Relaxed structures: Ge5Si3

Biaxial strain was applied to Ge5Si3 in the (001) plane. Positive strain is tensile. Indices refer to the conventional cell of the ordered crystal (Cm). On the hexagonal axes of the simpler crystal in which Si and Ge aren't told apart, (001) is of the type {10-11}. The atoms and the rest of the lattice relaxed, so that the only stress is the imposed one.

Ge5Si3 (Cm), relaxed in LDA (VASP):
{"group": "Cm", "cell": {"a": 14.588, "b": 3.917, "c": 6.774, "beta": 117.66}, "sites": [["Ge", "2a", 0.0284, 0.5, 0.1953], ["Ge", "2a", 0.0302, 0, 0.6968], ["Ge", "2a", 0.2183, 0.5, 0.3813], ["Ge", "2a", 0.2205, 0, 0.8911], ["Ge", "2a", 0.2838, 0, 0.6164], ["Si", "2a", 0.2834, 0.5, 0.1172], ["Si", "2a", 0.4662, 0.5, 0.3], ["Si", "2a", 0.4691, 0, 0.8019]]}

Ge5Si3 (Cm), +1% biaxial strain in the (001) plane, relaxed in r2SCAN (VASP):
{"group": "Cm", "cell": {"a": 14.624, "b": 3.968, "c": 6.79, "beta": 116.82}, "sites": [["Ge", "2a", 0.0286, 0.5, 0.8604], ["Ge", "2a", 0.0301, 0, 0.3621], ["Ge", "2a", 0.2185, 0.5, 0.056], ["Ge", "2a", 0.2203, 0, 0.5502], ["Ge", "2a", 0.2839, 0, 0.9515], ["Si", "2a", 0.2834, 0.5, 0.45], ["Si", "2a", 0.4663, 0.5, 0.6332], ["Si", "2a", 0.4689, 0, 0.1366]]}

Ge5Si3 (Cm), +1% biaxial strain in the (001) plane, relaxed in PBEsol (GPAW):
{"group": "Cm", "cell": {"a": 14.634, "b": 3.978, "c": 6.801, "beta": 116.83}, "sites": [["Ge", "2a", 0.0284, 0.5, 0.8601], ["Ge", "2a", 0.0303, 0, 0.3623], ["Ge", "2a", 0.2184, 0.5, 0.0556], ["Ge", "2a", 0.2205, 0, 0.5503], ["Ge", "2a", 0.2838, 0, 0.9516], ["Si", "2a", 0.2834, 0.5, 0.4498], ["Si", "2a", 0.4661, 0.5, 0.6332], ["Si", "2a", 0.4691, 0, 0.1372]]}

Ge5Si3 (Cm), +1% biaxial strain in the (001) plane, relaxed in LDA (VASP):
{"group": "Cm", "cell": {"a": 14.556, "b": 3.956, "c": 6.762, "beta": 116.8}, "sites": [["Ge", "2a", 0.0284, 0.5, 0.8601], ["Ge", "2a", 0.0303, 0, 0.3622], ["Ge", "2a", 0.2183, 0.5, 0.0557], ["Ge", "2a", 0.2205, 0, 0.5502], ["Ge", "2a", 0.2839, 0, 0.9517], ["Si", "2a", 0.2834, 0.5, 0.4498], ["Si", "2a", 0.4662, 0.5, 0.6332], ["Si", "2a", 0.4691, 0, 0.1372]]}

Ge5Si3 (Cm), +1% biaxial strain in the (001) plane, relaxed in optB88-vdW (CP2K):
{"group": "Cm", "cell": {"a": 14.838, "b": 4.022, "c": 6.883, "beta": 116.85}, "sites": [["Ge", "2a", 0.0279, 0.5, 0.8599], ["Ge", "2a", 0.0299, 0, 0.3621], ["Ge", "2a", 0.2185, 0.5, 0.0566], ["Ge", "2a", 0.2209, 0, 0.5498], ["Ge", "2a", 0.2843, 0, 0.9521], ["Si", "2a", 0.284, 0.5, 0.4503], ["Si", "2a", 0.4656, 0.5, 0.6324], ["Si", "2a", 0.4689, 0, 0.1368]]}

Ge5Si3 (Cm), +2% biaxial strain in the (001) plane, relaxed in r2SCAN (VASP):
{"group": "Cm", "cell": {"a": 14.603, "b": 4.007, "c": 6.783, "beta": 116.02}, "sites": [["Ge", "2a", 0.0286, 0.5, 0.8593], ["Ge", "2a", 0.0301, 0, 0.3609], ["Ge", "2a", 0.2185, 0.5, 0.0563], ["Ge", "2a", 0.2203, 0, 0.5503], ["Ge", "2a", 0.2839, 0, 0.9519], ["Si", "2a", 0.2834, 0.5, 0.4503], ["Si", "2a", 0.4662, 0.5, 0.6338], ["Si", "2a", 0.4689, 0, 0.1373]]}

Ge5Si3 (Cm), +2% biaxial strain in the (001) plane, relaxed in PBEsol (GPAW):
{"group": "Cm", "cell": {"a": 14.601, "b": 4.017, "c": 6.789, "beta": 115.98}, "sites": [["Ge", "2a", 0.0284, 0.5, 0.8589], ["Ge", "2a", 0.0303, 0, 0.361], ["Ge", "2a", 0.2183, 0.5, 0.0557], ["Ge", "2a", 0.2206, 0, 0.5504], ["Ge", "2a", 0.2839, 0, 0.952], ["Si", "2a", 0.2834, 0.5, 0.45], ["Si", "2a", 0.466, 0.5, 0.634], ["Si", "2a", 0.469, 0, 0.138]]}

Ge5Si3 (Cm), +2% biaxial strain in the (001) plane, relaxed in LDA (VASP):
{"group": "Cm", "cell": {"a": 14.522, "b": 3.995, "c": 6.75, "beta": 115.95}, "sites": [["Ge", "2a", 0.0284, 0.5, 0.8588], ["Ge", "2a", 0.0303, 0, 0.3609], ["Ge", "2a", 0.2183, 0.5, 0.0558], ["Ge", "2a", 0.2206, 0, 0.5503], ["Ge", "2a", 0.284, 0, 0.9522], ["Si", "2a", 0.2834, 0.5, 0.45], ["Si", "2a", 0.466, 0.5, 0.634], ["Si", "2a", 0.469, 0, 0.138]]}

Ge5Si3 (Cm), +2% biaxial strain in the (001) plane, relaxed in optB88-vdW (CP2K):
{"group": "Cm", "cell": {"a": 14.817, "b": 4.062, "c": 6.877, "beta": 116.06}, "sites": [["Ge", "2a", 0.0279, 0.5, 0.8588], ["Ge", "2a", 0.0299, 0, 0.3609], ["Ge", "2a", 0.2185, 0.5, 0.0569], ["Ge", "2a", 0.2209, 0, 0.55], ["Ge", "2a", 0.2843, 0, 0.9526], ["Si", "2a", 0.284, 0.5, 0.4506], ["Si", "2a", 0.4655, 0.5, 0.6329], ["Si", "2a", 0.4688, 0, 0.1373]]}

Ge5Si3 (Cm), +3% biaxial strain in the (001) plane, relaxed in r2SCAN (VASP):
{"group": "Cm", "cell": {"a": 14.583, "b": 4.046, "c": 6.776, "beta": 115.22}, "sites": [["Ge", "2a", 0.0286, 0.5, 0.8583], ["Ge", "2a", 0.0302, 0, 0.36], ["Ge", "2a", 0.2184, 0.5, 0.0561], ["Ge", "2a", 0.2205, 0, 0.5504], ["Ge", "2a", 0.284, 0, 0.9522], ["Si", "2a", 0.2834, 0.5, 0.4502], ["Si", "2a", 0.4661, 0.5, 0.6345], ["Si", "2a", 0.4688, 0, 0.1382]]}

Ge5Si3 (Cm), +3% biaxial strain in the (001) plane, relaxed in PBEsol (GPAW):
{"group": "Cm", "cell": {"a": 14.568, "b": 4.056, "c": 6.776, "beta": 115.12}, "sites": [["Ge", "2a", 0.0284, 0.5, 0.8578], ["Ge", "2a", 0.0304, 0, 0.3599], ["Ge", "2a", 0.2183, 0.5, 0.0555], ["Ge", "2a", 0.2206, 0, 0.5502], ["Ge", "2a", 0.284, 0, 0.9523], ["Si", "2a", 0.2835, 0.5, 0.4501], ["Si", "2a", 0.4659, 0.5, 0.635], ["Si", "2a", 0.4689, 0, 0.1391]]}

Ge5Si3 (Cm), +3% biaxial strain in the (001) plane, relaxed in LDA (VASP):
{"group": "Cm", "cell": {"a": 14.49, "b": 4.034, "c": 6.736, "beta": 115.09}, "sites": [["Ge", "2a", 0.0284, 0.5, 0.8577], ["Ge", "2a", 0.0304, 0, 0.3598], ["Ge", "2a", 0.2182, 0.5, 0.0556], ["Ge", "2a", 0.2206, 0, 0.5502], ["Ge", "2a", 0.2841, 0, 0.9524], ["Si", "2a", 0.2835, 0.5, 0.4502], ["Si", "2a", 0.4659, 0.5, 0.6351], ["Si", "2a", 0.4689, 0, 0.1391]]}

Ge5Si3 (Cm), +3% biaxial strain in the (001) plane, relaxed in optB88-vdW (CP2K):
{"group": "Cm", "cell": {"a": 14.799, "b": 4.101, "c": 6.872, "beta": 115.28}, "sites": [["Ge", "2a", 0.0279, 0.5, 0.8578], ["Ge", "2a", 0.03, 0, 0.3598], ["Ge", "2a", 0.2186, 0.5, 0.057], ["Ge", "2a", 0.221, 0, 0.5501], ["Ge", "2a", 0.2844, 0, 0.9529], ["Si", "2a", 0.2841, 0.5, 0.4508], ["Si", "2a", 0.4654, 0.5, 0.6335], ["Si", "2a", 0.4687, 0, 0.138]]}

Ge5Si3 (Cm), +3% biaxial strain in the (001) plane, other dimensions held, relaxed in r2SCAN (VASP):
{"group": "Cm", "cell": {"a": 14.788, "b": 4.046, "c": 6.841, "beta": 116.1}, "sites": [["Ge", "2a", 0.0285, 0.5, 0.8597], ["Ge", "2a", 0.0302, 0, 0.3613], ["Ge", "2a", 0.2185, 0.5, 0.0558], ["Ge", "2a", 0.2205, 0, 0.5501], ["Ge", "2a", 0.284, 0, 0.952], ["Si", "2a", 0.2835, 0.5, 0.4501], ["Si", "2a", 0.4661, 0.5, 0.6337], ["Si", "2a", 0.4688, 0, 0.1373]]}

Ge5Si3 (Cm), +3% biaxial strain in the (001) plane, other dimensions held, relaxed in PBEsol (GPAW):
{"group": "Cm", "cell": {"a": 14.814, "b": 4.056, "c": 6.855, "beta": 116.17}, "sites": [["Ge", "2a", 0.0284, 0.5, 0.8595], ["Ge", "2a", 0.0303, 0, 0.3614], ["Ge", "2a", 0.2184, 0.5, 0.0555], ["Ge", "2a", 0.2206, 0, 0.55], ["Ge", "2a", 0.284, 0, 0.9521], ["Si", "2a", 0.2835, 0.5, 0.4501], ["Si", "2a", 0.4659, 0.5, 0.6337], ["Si", "2a", 0.4689, 0, 0.1377]]}

Ge5Si3 (Cm), +3% biaxial strain in the (001) plane, other dimensions held, relaxed in LDA (VASP):
{"group": "Cm", "cell": {"a": 14.727, "b": 4.034, "c": 6.819, "beta": 116.14}, "sites": [["Ge", "2a", 0.0284, 0.5, 0.8594], ["Ge", "2a", 0.0302, 0, 0.3613], ["Ge", "2a", 0.2184, 0.5, 0.0556], ["Ge", "2a", 0.2206, 0, 0.55], ["Ge", "2a", 0.284, 0, 0.9522], ["Si", "2a", 0.2835, 0.5, 0.4501], ["Si", "2a", 0.466, 0.5, 0.6338], ["Si", "2a", 0.4689, 0, 0.1377]]}

Ge5Si3 (Cm), +3% biaxial strain in the (001) plane, other dimensions held, relaxed in optB88-vdW (CP2K):
{"group": "Cm", "cell": {"a": 15.007, "b": 4.101, "c": 6.935, "beta": 116.14}, "sites": [["Ge", "2a", 0.0278, 0.5, 0.8592], ["Ge", "2a", 0.0299, 0, 0.3611], ["Ge", "2a", 0.2187, 0.5, 0.0566], ["Ge", "2a", 0.221, 0, 0.5496], ["Ge", "2a", 0.2844, 0, 0.9527], ["Si", "2a", 0.2842, 0.5, 0.4507], ["Si", "2a", 0.4654, 0.5, 0.6329], ["Si", "2a", 0.4687, 0, 0.1373]]}
